Crystal record: Pt4Rh6LiAu (I4/mmm)

Pt4Rh6LiAu was built from Pt2Pd3Cu (P4/mmm) by replacing 50% of the Cu by Li in an ordered pattern, then replacing Cu by Au, then replacing Pd by Rh.

Method
We optimised the atoms and lattice with plane-wave PBEsol in our DFT code, keeping the symmetry. For comparison we relaxed it with the hybrid HSE12s (our DFT code) and the machine-learned potential MACE-MPA-0.

Computing times, on virtual CPUs of a shared AMD EPYC server
Method | k-points | One run
PBEsol (our DFT code) | 7×7×7 | 56 s on 1 CPU
r2SCAN (our DFT code) | 7×7×7 | 50 s on 1 CPU
TM (VASP) | 7×7×7 | not given
HSE12s (our DFT code) | 7×7×7 | 63 s on 12 CPUs
MACE-MPA-0 | n/a | under 1 s on 1 CPU
PBEsol+DMFT (w2dynamics) | 10×10×10 | not given
One run is the wall time to compute the 12-atom cell from scratch, at fixed geometry with those k-points, plus any analysis of its bands, orbitals and charges, which differs between methods. DMFT's k-points and times are for primitive cells, which can have fewer atoms, and one run covers its bands and all the iterations of its loop.

HSE12s tends to make a metal's bands too wide and its moments too large, so a GGA is often nearer to measurement. HSE12s is a refit of the screened hybrid HSE06, with more exact exchange of half the range. The density of states is a broadened average over interpolated bands, and can be 20% or more from the value at the Fermi level itself.

Structure
The crystal is tetragonal (I4/mmm). Its primitive cell in POSCAR format:
Pt4Rh6LiAu
1.0
-2.7114 2.7114 0
-2.7114 -2.7114 0
2.7114 0 11.5637
Li Au Rh Pt
1 1 6 4
Direct
0.25 0.75 0.5
0.75 0.25 0.5
0 0 0
0.5 0.5 0
0.1657 0.1657 0.3314
0.6657 0.6657 0.3314
0.3343 0.3343 0.6686
0.8343 0.8343 0.6686
0.0832 0.5832 0.1663
0.5838 0.0838 0.1677
0.4168 0.9168 0.8337
0.9162 0.4162 0.8323

Stability
At 0 K, PBEsol finds no imaginary vibration at the zone centre.

Properties
Property | PBEsol | HSE12s | MACE-MPA-0
Formation energy (eV/atom) | −0.018 | n/a | −0.026
Volume per atom (Å³) | 14.17 | 14.15 | 14.90
Bulk modulus (GPa) | 236 | n/a | 188
Density of states within 0.4 eV of E_F (states/eV per atom) | 1.37 | 0.93 | n/a
Shear modulus (GPa) | 109 | n/a | 84
Debye temperature from elasticity (K) | 363 | n/a | 322

It has no band gap in PBEsol, and the states at the Fermi level are mainly Rh d and Pt d. It has none in HSE12s either. Dynamical mean-field theory (PBEsol+DMFT in w2dynamics; U = 4.5 eV and J = 0.67 eV on Rh d) describes the paramagnet at 600 K. Such results depend on U and J. The paramagnet is a Fermi liquid. It has a mass enhancement of 1.2 and no large unscreened d moment.